Relaxed structures: WMo2S6

In a sheet of WMo2S6, a fraction x of the Mo atoms was replaced by Re. Every composition used one cell of 9 atoms with 2 of these sites, and the atoms and the in-plane lattice relaxed.

A sheet of WReMoS6, relaxed in PBE (VASP):
9
Lattice="5.5262 0 0 -2.7631 4.7858 0 0 0 16.1219" pbc="T T F"
S -0.925 1.61 6.502
S 1.856 3.186 6.502
S -0.932 4.776 6.502
Mo 3.684 0 8.061
W 0.921 1.595 8.061
Re -1.842 3.191 8.061
S -0.925 1.61 9.62
S 1.856 3.186 9.62
S -0.932 4.776 9.62

A sheet of WRe2S6, spin-polarized, unstable to distortion according to a learned potential, relaxed in PBE (VASP):
9
Lattice="5.5009 0 0 -2.7504 4.7639 0 0 0 16.1133" pbc="T T F"
S 4.572 1.588 6.486
S 1.84 3.187 6.486
S -0.911 4.753 6.486
Re 3.667 0 8.057
W 0.917 1.588 8.057
Re -1.834 3.176 8.057
S 4.572 1.588 9.627
S 1.84 3.187 9.627
S -0.911 4.753 9.627
